Relaxed structures: Sc3ZrGe2C2

In Sc3ZrGe2C2, one Sc atom in 12 (site 1 of 3) was replaced by Mg, Ti or Hf. All runs used one cell of 32 atoms, in which the atoms and the lattice relaxed.

Sc3ZrGe2C2 (P3m1), relaxed in HSEsol:
{"group": "P3m1", "cell": {"a": 3.294, "c": 13.764}, "sites": [["C", "1c", "2/3", "1/3", 0.0925], ["C", "1c", "2/3", "1/3", 0.5887], ["Ge", "1a", 0, 0, 0.339], ["Ge", "1b", "1/3", "2/3", 0.8401], ["Sc", "1a", 0, 0, 0.0004], ["Sc", "1a", 0, 0, 0.6775], ["Sc", "1b", "1/3", "2/3", 0.5004], ["Zr", "1b", "1/3", "2/3", 0.1815]]}

Mg substituting for Sc (site 1 of 3) in Sc3ZrGe2C2 (P3m1), 1 in 12, relaxed in r2SCAN:
{"group": "P3m1", "cell": {"a": 6.67, "c": 13.797}, "sites": [["C", "1c", "2/3", "1/3", 0.0877], ["C", "1c", "2/3", "1/3", 0.5932], ["C", "3d", 0.1622, 0.3243, 0.0961], ["C", "3d", 0.1653, 0.3305, 0.5874], ["Ge", "1a", 0, 0, 0.8397], ["Ge", "1b", "1/3", "2/3", 0.3379], ["Ge", "3d", 0.0408, 0.5204, 0.841], ["Ge", "3d", 0.3647, 0.1824, 0.3393], ["Mg", "1b", "1/3", "2/3", 0.0069], ["Sc", "1a", 0, 0, 0.4976], ["Sc", "1b", "1/3", "2/3", 0.674], ["Sc", "3d", 0.3317, 0.1659, 0.6792], ["Sc", "3d", 0.3318, 0.1659, 0.997], ["Sc", "3d", 0.5005, 0.001, 0.5008], ["Zr", "1a", 0, 0, 0.1841], ["Zr", "3d", 0.0016, 0.5008, 0.179]]}

Mg substituting for Sc (site 1 of 3) in Sc3ZrGe2C2 (P3m1), 1 in 12, relaxed in PBEsol:
{"group": "P3m1", "cell": {"a": 6.587, "c": 13.794}, "sites": [["C", "1c", "2/3", "1/3", 0.0886], ["C", "1c", "2/3", "1/3", 0.5919], ["C", "3d", 0.1622, 0.3243, 0.0955], ["C", "3d", 0.1655, 0.3309, 0.5876], ["Ge", "1a", 0, 0, 0.8396], ["Ge", "1b", "1/3", "2/3", 0.3383], ["Ge", "3d", 0.0319, 0.5159, 0.8405], ["Ge", "3d", 0.3594, 0.1797, 0.3395], ["Mg", "1b", "1/3", "2/3", 0.0066], ["Sc", "1a", 0, 0, 0.498], ["Sc", "1b", "1/3", "2/3", 0.6743], ["Sc", "3d", 0.3319, 0.1659, 0.9986], ["Sc", "3d", 0.3319, 0.166, 0.6784], ["Sc", "3d", 0.5004, 0.0009, 0.5008], ["Zr", "1a", 0, 0, 0.1837], ["Zr", "3d", 0.0014, 0.5007, 0.1792]]}

Mg substituting for Sc (site 1 of 3) in Sc3ZrGe2C2 (P3m1), 1 in 12, relaxed in HSE06:
{"group": "P3m1", "cell": {"a": 6.641, "c": 13.849}, "sites": [["C", "1c", "2/3", "1/3", 0.0887], ["C", "1c", "2/3", "1/3", 0.5919], ["C", "3d", 0.1622, 0.3244, 0.0959], ["C", "3d", 0.1655, 0.331, 0.5873], ["Ge", "1a", 0, 0, 0.8398], ["Ge", "1b", "1/3", "2/3", 0.3373], ["Ge", "3d", 0.036, 0.518, 0.841], ["Ge", "3d", 0.3629, 0.1815, 0.3388], ["Mg", "1b", "1/3", "2/3", 0.0077], ["Sc", "1a", 0, 0, 0.4981], ["Sc", "1b", "1/3", "2/3", 0.6738], ["Sc", "3d", 0.332, 0.166, 0.9991], ["Sc", "3d", 0.332, 0.166, 0.6779], ["Sc", "3d", 0.5004, 0.0008, 0.5009], ["Zr", "1a", 0, 0, 0.1835], ["Zr", "3d", 0.0019, 0.5009, 0.1791]]}

Mg substituting for Sc (site 1 of 3) in Sc3ZrGe2C2 (P3m1), 1 in 12, relaxed in HSEsol:
{"group": "P3m1", "cell": {"a": 6.593, "c": 13.753}, "sites": [["C", "1c", "2/3", "1/3", 0.0884], ["C", "1c", "2/3", "1/3", 0.5921], ["C", "3d", 0.1621, 0.3241, 0.0957], ["C", "3d", 0.1654, 0.3309, 0.5873], ["Ge", "1a", 0, 0, 0.8397], ["Ge", "1b", "1/3", "2/3", 0.3375], ["Ge", "3d", 0.0361, 0.5181, 0.8409], ["Ge", "3d", 0.3641, 0.1821, 0.339], ["Mg", "1b", "1/3", "2/3", 0.0074], ["Sc", "1a", 0, 0, 0.4978], ["Sc", "1b", "1/3", "2/3", 0.674], ["Sc", "3d", 0.3319, 0.166, 0.9987], ["Sc", "3d", 0.332, 0.166, 0.6783], ["Sc", "3d", 0.5004, 0.0008, 0.5008], ["Zr", "1a", 0, 0, 0.1839], ["Zr", "3d", 0.0018, 0.5009, 0.1792]]}

Ti substituting for Sc (site 1 of 3) in Sc3ZrGe2C2 (P3m1), 1 in 12, relaxed in r2SCAN:
{"group": "P3m1", "cell": {"a": 6.645, "c": 13.712}, "sites": [["C", "1c", "2/3", "1/3", 0.0895], ["C", "1c", "2/3", "1/3", 0.5931], ["C", "3d", 0.1659, 0.3319, 0.5892], ["C", "3d", 0.1712, 0.3423, 0.0883], ["Ge", "1a", 0, 0, 0.8394], ["Ge", "1b", "1/3", "2/3", 0.3393], ["Ge", "3d", 0.0506, 0.5253, 0.8443], ["Ge", "3d", 0.3267, 0.1634, 0.3385], ["Sc", "1a", 0, 0, 0.5015], ["Sc", "1b", "1/3", "2/3", 0.6745], ["Sc", "3d", 0.3323, 0.1661, 0.6821], ["Sc", "3d", 0.3347, 0.1673, 0.9949], ["Sc", "3d", 0.5007, 0.0014, 0.5005], ["Ti", "1b", "1/3", "2/3", 0.0101], ["Zr", "1a", 0, 0, 0.1771], ["Zr", "3d", 0.501, 0.002, 0.181]]}

Ti substituting for Sc (site 1 of 3) in Sc3ZrGe2C2 (P3m1), 1 in 12, relaxed in PBEsol:
{"group": "P3m1", "cell": {"a": 6.56, "c": 13.716}, "sites": [["C", "1c", "2/3", "1/3", 0.0895], ["C", "1c", "2/3", "1/3", 0.5926], ["C", "3d", 0.166, 0.3319, 0.5894], ["C", "3d", 0.1709, 0.3418, 0.0878], ["Ge", "1a", 0, 0, 0.8396], ["Ge", "1b", "1/3", "2/3", 0.3394], ["Ge", "3d", 0.0446, 0.5223, 0.8441], ["Ge", "3d", 0.3275, 0.1637, 0.3386], ["Sc", "1a", 0, 0, 0.5019], ["Sc", "1b", "1/3", "2/3", 0.6749], ["Sc", "3d", 0.3327, 0.1664, 0.6814], ["Sc", "3d", 0.335, 0.1675, 0.9961], ["Sc", "3d", 0.5006, 0.0012, 0.5009], ["Ti", "1b", "1/3", "2/3", 0.0099], ["Zr", "1a", 0, 0, 0.1767], ["Zr", "3d", 0.5008, 0.0015, 0.1804]]}

Ti substituting for Sc (site 1 of 3) in Sc3ZrGe2C2 (P3m1), 1 in 12, relaxed in HSE06:
{"group": "P3m1", "cell": {"a": 6.615, "c": 13.747}, "sites": [["C", "1c", "2/3", "1/3", 0.0898], ["C", "1c", "2/3", "1/3", 0.593], ["C", "3d", 0.166, 0.332, 0.5891], ["C", "3d", 0.1715, 0.343, 0.0881], ["Ge", "1a", 0, 0, 0.8397], ["Ge", "1b", "1/3", "2/3", 0.3388], ["Ge", "3d", 0.0473, 0.5237, 0.8445], ["Ge", "3d", 0.3303, 0.1652, 0.3379], ["Sc", "1a", 0, 0, 0.5015], ["Sc", "1b", "1/3", "2/3", 0.6746], ["Sc", "3d", 0.3323, 0.1661, 0.6812], ["Sc", "3d", 0.3348, 0.1674, 0.9963], ["Sc", "3d", 0.5006, 0.0012, 0.5011], ["Ti", "1b", "1/3", "2/3", 0.0107], ["Zr", "1a", 0, 0, 0.177], ["Zr", "3d", 0.5009, 0.0018, 0.1804]]}

Ti substituting for Sc (site 1 of 3) in Sc3ZrGe2C2 (P3m1), 1 in 12, relaxed in HSEsol:
{"group": "P3m1", "cell": {"a": 6.567, "c": 13.655}, "sites": [["C", "1c", "2/3", "1/3", 0.0896], ["C", "1c", "2/3", "1/3", 0.5929], ["C", "3d", 0.166, 0.3319, 0.5893], ["C", "3d", 0.1715, 0.3429, 0.0878], ["Ge", "1a", 0, 0, 0.8397], ["Ge", "1b", "1/3", "2/3", 0.339], ["Ge", "3d", 0.0475, 0.5237, 0.8445], ["Ge", "3d", 0.3285, 0.1643, 0.3381], ["Sc", "1a", 0, 0, 0.5016], ["Sc", "1b", "1/3", "2/3", 0.6748], ["Sc", "3d", 0.3325, 0.1662, 0.6817], ["Sc", "3d", 0.3349, 0.1675, 0.9959], ["Sc", "3d", 0.5006, 0.0012, 0.5009], ["Ti", "1b", "1/3", "2/3", 0.0103], ["Zr", "1a", 0, 0, 0.1769], ["Zr", "3d", 0.5009, 0.0017, 0.1805]]}

Hf substituting for Sc (site 1 of 3) in Sc3ZrGe2C2 (P3m1), 1 in 12, relaxed in r2SCAN:
{"group": "P3m1", "cell": {"a": 6.663, "c": 13.781}, "sites": [["C", "1c", "2/3", "1/3", 0.0916], ["C", "1c", "2/3", "1/3", 0.5911], ["C", "3d", 0.1662, 0.3324, 0.5886], ["C", "3d", 0.1686, 0.3372, 0.0906], ["Ge", "1a", 0, 0, 0.8396], ["Ge", "1b", "1/3", "2/3", 0.3397], ["Ge", "3d", 0.0315, 0.5158, 0.8407], ["Ge", "3d", 0.3287, 0.1644, 0.3394], ["Hf", "1b", "1/3", "2/3", 0.0042], ["Sc", "1a", 0, 0, 0.501], ["Sc", "1b", "1/3", "2/3", 0.6752], ["Sc", "3d", 0.3329, 0.1665, 0.68], ["Sc", "3d", 0.3346, 0.1673, 0.9973], ["Sc", "3d", 0.5004, 0.0008, 0.5003], ["Zr", "1a", 0, 0, 0.1797], ["Zr", "3d", 0.5013, 0.0027, 0.1826]]}

Hf substituting for Sc (site 1 of 3) in Sc3ZrGe2C2 (P3m1), 1 in 12, relaxed in PBEsol:
{"group": "P3m1", "cell": {"a": 6.58, "c": 13.775}, "sites": [["C", "1c", "2/3", "1/3", 0.0916], ["C", "1c", "2/3", "1/3", 0.5906], ["C", "3d", 0.1663, 0.3327, 0.5888], ["C", "3d", 0.1683, 0.3366, 0.0904], ["Ge", "1a", 0, 0, 0.8398], ["Ge", "1b", "1/3", "2/3", 0.3397], ["Ge", "3d", 0.023, 0.5115, 0.8405], ["Ge", "3d", 0.3302, 0.1651, 0.3394], ["Hf", "1b", "1/3", "2/3", 0.0035], ["Sc", "1a", 0, 0, 0.5012], ["Sc", "1b", "1/3", "2/3", 0.6759], ["Sc", "3d", 0.3332, 0.1666, 0.6793], ["Sc", "3d", 0.3346, 0.1673, 0.9985], ["Sc", "3d", 0.5003, 0.0005, 0.5006], ["Zr", "1a", 0, 0, 0.1796], ["Zr", "3d", 0.501, 0.0021, 0.1821]]}

Hf substituting for Sc (site 1 of 3) in Sc3ZrGe2C2 (P3m1), 1 in 12, relaxed in HSE06:
{"group": "P3m1", "cell": {"a": 6.635, "c": 13.826}, "sites": [["C", "1c", "2/3", "1/3", 0.0917], ["C", "1c", "2/3", "1/3", 0.5909], ["C", "3d", 0.1663, 0.3325, 0.5886], ["C", "3d", 0.1682, 0.3364, 0.0908], ["Ge", "1a", 0, 0, 0.8399], ["Ge", "1b", "1/3", "2/3", 0.339], ["Ge", "3d", 0.027, 0.5135, 0.8408], ["Ge", "3d", 0.3331, 0.1666, 0.3388], ["Hf", "1b", "1/3", "2/3", 0.0043], ["Sc", "1a", 0, 0, 0.501], ["Sc", "1b", "1/3", "2/3", 0.6752], ["Sc", "3d", 0.3329, 0.1665, 0.679], ["Sc", "3d", 0.3344, 0.1672, 0.9989], ["Sc", "3d", 0.5003, 0.0006, 0.5009], ["Zr", "1a", 0, 0, 0.1799], ["Zr", "3d", 0.5011, 0.0022, 0.1818]]}

Hf substituting for Sc (site 1 of 3) in Sc3ZrGe2C2 (P3m1), 1 in 12, relaxed in HSEsol:
{"group": "P3m1", "cell": {"a": 6.586, "c": 13.739}, "sites": [["C", "1c", "2/3", "1/3", 0.0913], ["C", "1c", "2/3", "1/3", 0.5911], ["C", "3d", 0.1662, 0.3325, 0.5888], ["C", "3d", 0.1681, 0.3362, 0.0905], ["Ge", "1a", 0, 0, 0.8399], ["Ge", "1b", "1/3", "2/3", 0.3392], ["Ge", "3d", 0.027, 0.5135, 0.8408], ["Ge", "3d", 0.3326, 0.1663, 0.3391], ["Hf", "1b", "1/3", "2/3", 0.004], ["Sc", "1a", 0, 0, 0.501], ["Sc", "1b", "1/3", "2/3", 0.6755], ["Sc", "3d", 0.333, 0.1665, 0.6794], ["Sc", "3d", 0.3344, 0.1672, 0.9985], ["Sc", "3d", 0.5003, 0.0005, 0.5008], ["Zr", "1a", 0, 0, 0.18], ["Zr", "3d", 0.5011, 0.0021, 0.1819]]}
